ZrMo2VC4 (P2/m)

ZrMo2VC4 was built from ZrTi2VC4 (P2/m; itself made from ZrTiC2 by substitution) by replacing Ti by Mo.

We optimised the atoms and lattice with plane-wave r2SCAN in VASP, keeping the symmetry. For comparison we relaxed it with PBEsol (Quantum ESPRESSO) and the machine-learned potential PET-OMAD-S.

Computing times, on virtual CPUs of a shared Intel Xeon server
Method | k-points | One run
r2SCAN (VASP) | 8×13×8 | not given
r2SCAN (GPAW) | 8×13×8 | 6.4 min on 8 CPUs
PBEsol (Quantum ESPRESSO) | 8×13×8 | not given
LAK (VASP) | 8×13×8 | not given
PET-OMAD-S | n/a | under 1 s on 1 CPU
One run is the wall time to compute the 8-atom cell from scratch, at fixed geometry with those k-points, plus any analysis of its bands, orbitals and charges, which differs between methods.

A machine-learned potential finds that this structure, once disturbed, distorts and gains at least 13 meV per atom. The formation energy's elemental references include diamond-cubic C. The density of states is a broadened average over interpolated bands, and can be 20% or more from the value at the Fermi level itself.

Property | Method and value
Formation energy (eV/atom) | r2SCAN gives −0.347, PBEsol gives −0.320, PET-OMAD-S gives −0.315
Volume per atom (Å³) | r2SCAN gives 10.64, PBEsol gives 10.40, PET-OMAD-S gives 10.39
Bulk modulus (GPa) | PET-OMAD-S gives 290
Density of states at E_F (states/eV per atom) | r2SCAN gives 0.45, PBEsol gives 0.46

It has no band gap in r2SCAN, and the states at the Fermi level are mainly Mo d and V d.

At 0 K, PET-OMAD-S finds it unstable, with imaginary vibration at the zone centre (down to 182i cm⁻¹).

The crystal is monoclinic (P2/m). Its primitive cell in POSCAR format:
ZrMo2VC4
1.0
5.4005 0 0.0322
0 3.1087 0
-1.7956 0 5.061
C Mo V Zr
4 2 1 1
Direct
0.2559 0 0.7642
0.7441 0 0.2358
0.2489 0.5 0.2373
0.7511 0.5 0.7627
0.5 0 0.5
0.5 0.5 0
0 0 0
0 0.5 0.5